Relaxed structures: WReSe4

Hydrostatic pressure was applied to WReSe4. The atoms and the lattice relaxed at each pressure.

WReSe4 (P-6m2), at 3 GPa, spin-polarized, relaxed in PBE+D3(BJ) (VASP):
{"group": "P-6m2", "cell": {"a": 3.225, "c": 12.41}, "sites": [["Re", "1c", "1/3", "2/3", 0], ["Se", "2h", "1/3", "2/3", 0.3627], ["Se", "2i", "2/3", "1/3", 0.1368], ["W", "1f", "2/3", "1/3", 0.5]]}
